Trigonal Hf2PtS4Te2 from first principles

This crystal was built from Hf2ZrS4Te2 (P3m1; itself made from HfS2 by substitution) by replacing Zr by Pt.

How was it computed?
r2SCAN+D3(BJ): meta-GGA DFT (VASP), gave the structure
rev-vdW-DF2: plane-wave DFT (VASP), relaxed for itself
vdW-DF3-opt1: plane-wave DFT (Quantum ESPRESSO), relaxed for itself

Computing times, on virtual CPUs of a shared Intel Xeon server
Method | k-points | One run
r2SCAN+D3(BJ) (VASP) | 10×10×2 | not given
r2SCAN+D3(BJ) (GPAW) | 10×10×2 | 11 min on 8 CPUs
rev-vdW-DF2 (VASP) | 10×10×2 | not given
vdW-DF3-opt1 (Quantum ESPRESSO) | 10×10×2 | not given
r2SCAN (VASP) | 10×10×2 | not given
HSEsol (VASP) | 6×6×1 | not given
HSE06+D3(BJ) (VASP) | 10×10×2 | not given
One run is the wall time to compute the 9-atom cell from scratch, at fixed geometry with those k-points, plus any analysis of its bands, orbitals and charges, which differs between methods. HSE06+D3(BJ) (VASP) takes its exact exchange from every second k-point along each axis.

The formation energy's elemental references include the S8 molecule. vdW-DF3-opt1 is a nonlocal van der Waals functional of the third generation, whose exchange and kernel were fitted together to molecular dimers. The density of states is a broadened average over interpolated bands, and can be 20% or more from the value at the Fermi level itself.

What does the calculation predict?
Method | Formation energy (eV/atom) | Volume per atom (Å³) | Density of states at E_F (states/eV per atom)
r2SCAN+D3(BJ) | −1.220 | 23.73 | 0.14
rev-vdW-DF2 | −1.097 | 23.48 | 0.21
vdW-DF3-opt1 | −1.103 | 23.08 | 0.25

It has no band gap in r2SCAN+D3(BJ), and the states at the Fermi level are mainly Hf d. It has none in HSE06+D3(BJ) either.

Where are the atoms?
The crystal is trigonal (P3m1). Its primitive cell in fractional coordinates:
a, b, c = 3.719, 3.719, 17.829 Å; α, β, γ = 90°, 90°, 120°
S 0.6667 0.3333 0.2544
S 0.3333 0.6667 0.0857
S 0.3333 0.6667 0.4107
S 0.3333 0.6667 0.7396
Pt 0 0 0.6716
Te 0.6667 0.3333 0.5891
Te 0.6667 0.3333 0.9051
Hf 0 0 0.0118
Hf 0 0 0.3319